Relaxed structures: CuInS2

In CuInS2, every In atom was replaced by B, Al or Ga. Each began in the structure of CuInS2, and the atoms and the lattice relaxed within its symmetry.

CuBS2 (I-42d), relaxed in LDA (CP2K):
{"group": "I-42d", "cell": {"a": 4.905, "c": 8.984}, "sites": [["B", "4b", 0, 0, 0.5], ["Cu", "4a", 0, 0, 0], ["S", "8d", 0.1997, 0.75, 0.625]]}

CuGaS2 (I-42d), relaxed in LDA (CP2K):
{"group": "I-42d", "cell": {"a": 5.241, "c": 10.41}, "sites": [["Cu", "4a", 0, 0, 0], ["Ga", "4b", 0, 0, 0.5], ["S", "8d", 0.2445, 0.75, 0.125]]}

CuGaS2 (I-42d), held on the lattice of CuInS2, relaxed in r2SCAN (our DFT code):
{"group": "I-42d", "cell": {"a": 5.522, "c": 11.132}, "sites": [["Cu", "4a", 0, 0, 0], ["Ga", "4b", 0, 0, 0.5], ["S", "8d", 0.2445, 0.75, 0.625]]}

CuGaS2 (I-42d), held on the lattice of CuInS2, relaxed in PBEsol (our DFT code):
{"group": "I-42d", "cell": {"a": 5.483, "c": 11.046}, "sites": [["Cu", "4a", 0, 0, 0], ["Ga", "4b", 0, 0, 0.5], ["S", "8d", 0.2487, 0.75, 0.125]]}

CuGaS2 (I-42d), held on the lattice of CuInS2, relaxed in LDA (CP2K):
{"group": "I-42d", "cell": {"a": 5.446, "c": 10.944}, "sites": [["Cu", "4a", 0, 0, 0], ["Ga", "4b", 0, 0, 0.5], ["S", "8d", 0.2474, 0.75, 0.125]]}
